Relaxed structures: BaTiO3

Biaxial strain was applied to BaTiO3 in the (100) plane. Positive strain is tensile. The atoms and the rest of the lattice relaxed, so that the only stress is the imposed one.

BaTiO3 (P4mm), -1.5% biaxial strain in the (100) plane, relaxed in PBEsol (VASP):
{"group": "Pmm2", "cell": {"a": 3.9, "b": 4.0, "c": 3.976}, "sites": [["Ba", "1d", 0.5, 0.5, 0.9269], ["O", "1a", 0, 0, 0.909], ["O", "1b", 0, 0.5, 0.4164], ["O", "1c", 0.5, 0, 0.4121], ["Ti", "1a", 0, 0, 0.4382]]}

BaTiO3 (P4mm), -1.5% biaxial strain in the (100) plane, relaxed in PBE (SIESTA):
{"group": "Pmm2", "cell": {"a": 3.938, "b": 4.041, "c": 4.107}, "sites": [["Ba", "1d", 0.5, 0.5, 0.9326], ["O", "1a", 0, 0, 0.8974], ["O", "1b", 0, 0.5, 0.4141], ["O", "1c", 0.5, 0, 0.4079], ["Ti", "1a", 0, 0, 0.4505]]}

BaTiO3 (P4mm), -0.75% biaxial strain in the (100) plane, relaxed in PBEsol (VASP):
{"group": "Pmm2", "cell": {"a": 3.929, "b": 3.979, "c": 4.006}, "sites": [["Ba", "1d", 0.5, 0.5, 0.9285], ["O", "1a", 0, 0, 0.906], ["O", "1b", 0, 0.5, 0.4146], ["O", "1c", 0.5, 0, 0.4121], ["Ti", "1a", 0, 0, 0.4415]]}

BaTiO3 (P4mm), -0.75% biaxial strain in the (100) plane, relaxed in PBE (SIESTA):
{"group": "Pmm2", "cell": {"a": 3.968, "b": 4.019, "c": 4.138}, "sites": [["Ba", "1d", 0.5, 0.5, 0.9341], ["O", "1a", 0, 0, 0.8948], ["O", "1b", 0, 0.5, 0.4123], ["O", "1c", 0.5, 0, 0.409], ["Ti", "1a", 0, 0, 0.4524]]}

BaTiO3 (P4mm), +0.75% biaxial strain in the (100) plane, relaxed in PBEsol (VASP):
{"group": "Pmm2", "cell": {"a": 3.94, "b": 3.989, "c": 4.067}, "sites": [["Ba", "1d", 0.5, 0.5, 0.068], ["O", "1a", 0, 0, 0.1], ["O", "1b", 0, 0.5, 0.5869], ["O", "1c", 0.5, 0, 0.5899], ["Ti", "1a", 0, 0, 0.5527]]}

BaTiO3 (P4mm), +0.75% biaxial strain in the (100) plane, relaxed in PBE (SIESTA):
{"group": "Pmm2", "cell": {"a": 3.978, "b": 4.028, "c": 4.201}, "sites": [["Ba", "1d", 0.5, 0.5, 0.0622], ["O", "1a", 0, 0, 0.1106], ["O", "1b", 0, 0.5, 0.5889], ["O", "1c", 0.5, 0, 0.5923], ["Ti", "1a", 0, 0, 0.5434]]}

BaTiO3 (P4mm), +1.5% biaxial strain in the (100) plane, relaxed in PBEsol (VASP):
{"group": "Pmm2", "cell": {"a": 3.92, "b": 4.019, "c": 4.097}, "sites": [["Ba", "1d", 0.5, 0.5, 0.066], ["O", "1a", 0, 0, 0.1028], ["O", "1b", 0, 0.5, 0.586], ["O", "1c", 0.5, 0, 0.5924], ["Ti", "1a", 0, 0, 0.5502]]}

BaTiO3 (P4mm), +1.5% biaxial strain in the (100) plane, relaxed in PBE (SIESTA):
{"group": "Pmm2", "cell": {"a": 3.958, "b": 4.058, "c": 4.232}, "sites": [["Ba", "1d", 0.5, 0.5, 0.0601], ["O", "1a", 0, 0, 0.1133], ["O", "1b", 0, 0.5, 0.5874], ["O", "1c", 0.5, 0, 0.5949], ["Ti", "1a", 0, 0, 0.5417]]}

BaTiO3 (P4mm), +1.5% biaxial strain in the (100) plane, other dimensions held, relaxed in PBEsol (VASP):
{"group": "Pmm2", "cell": {"a": 3.959, "b": 4.019, "c": 4.097}, "sites": [["Ba", "1d", 0.5, 0.5, 0.0659], ["O", "1a", 0, 0, 0.1034], ["O", "1b", 0, 0.5, 0.5872], ["O", "1c", 0.5, 0, 0.5908], ["Ti", "1a", 0, 0, 0.5502]]}

BaTiO3 (P4mm), +1.5% biaxial strain in the (100) plane, other dimensions held, relaxed in PBE (SIESTA):
{"group": "Pmm2", "cell": {"a": 3.998, "b": 4.058, "c": 4.232}, "sites": [["Ba", "1d", 0.5, 0.5, 0.0599], ["O", "1a", 0, 0, 0.1139], ["O", "1b", 0, 0.5, 0.5888], ["O", "1c", 0.5, 0, 0.5931], ["Ti", "1a", 0, 0, 0.5417]]}
